Crystal record: Y2InSbTe6 (Cm)

This crystal was derived from Bi2InSbTe6 (Cm; itself made from Bi2Te3 by substitution) by replacing Bi by Y.

Our DFT code relaxed the cell in r2SCAN+D3(BJ), with our DFT code's soft PAW datasets, plane waves to 500 eV, Gaussian smearing of 0.1 eV. That geometry also served for the hybrid HSE06+D3(BJ) (VASP). A copy was also relaxed with rVV10 (our DFT code).

Computing times, on virtual CPUs of a shared AMD EPYC server
Method | k-points | One run
r2SCAN+D3(BJ) (our DFT code) | 8×5×8 | 4.7 min on 2 CPUs
r2SCAN+D3(BJ) (VASP) | 8×5×8 | not given
rVV10 (our DFT code) | 8×5×8 | 2.9 min on 2 CPUs
r2SCAN (our DFT code) | 8×5×8 | 2.1 min on 2 CPUs
HSE06+D3(BJ) (VASP) | 4×2×4 | not given
One run is the wall time to compute the 10-atom cell from scratch, at fixed geometry with those k-points, plus any analysis of its bands, orbitals and charges, which differs between methods. Semilocal runs correct the energies, forces and stresses of HSE06+D3(BJ) (VASP) for a coarse k-mesh, and a single run's time leaves them out.

Spin-orbit coupling is left out of the properties listed below, though the crystal holds Sb and Te. The HSE06+D3(BJ) k-mesh is coarse, which can put its gap about 0.05 eV off.

The crystal is monoclinic (Cm). Its primitive cell in extended XYZ format, in Å:
10
Lattice="0 4.2732 0 -0.9902 0 7.5025 10.5841 -2.1366 -0.1459" pbc="T T T"
In 7.443 0 6.145
Sb 1.994 2.137 1.356
Te 3.305 0 2.885
Te 9.5 2.137 7.205
Te 6.735 0 0.876
Te 2.794 2.137 6.607
Te -0.396 2.137 3.649
Te 6.483 2.137 4.499
Y 8.427 2.137 2.126
Y 1.188 0 5.187

Band gap (eV): r2SCAN+D3(BJ) gives 0.46, HSE06+D3(BJ) gives 0.70, rVV10 gives 0.13
Formation energy (eV/atom): r2SCAN+D3(BJ) gives −0.943, rVV10 gives −0.756
Volume per atom (Å³): r2SCAN+D3(BJ) gives 33.87, rVV10 gives 34.70
Harmonic-mean electron mass (m_e): r2SCAN+D3(BJ) gives 0.359, HSE06+D3(BJ) gives 0.343
Harmonic-mean hole mass (m_e): r2SCAN+D3(BJ) gives 0.39, HSE06+D3(BJ) gives 0.36

In r2SCAN+D3(BJ) the gap is indirect; the valence edge is mainly Te p; the conduction edge is mainly Te p and In s.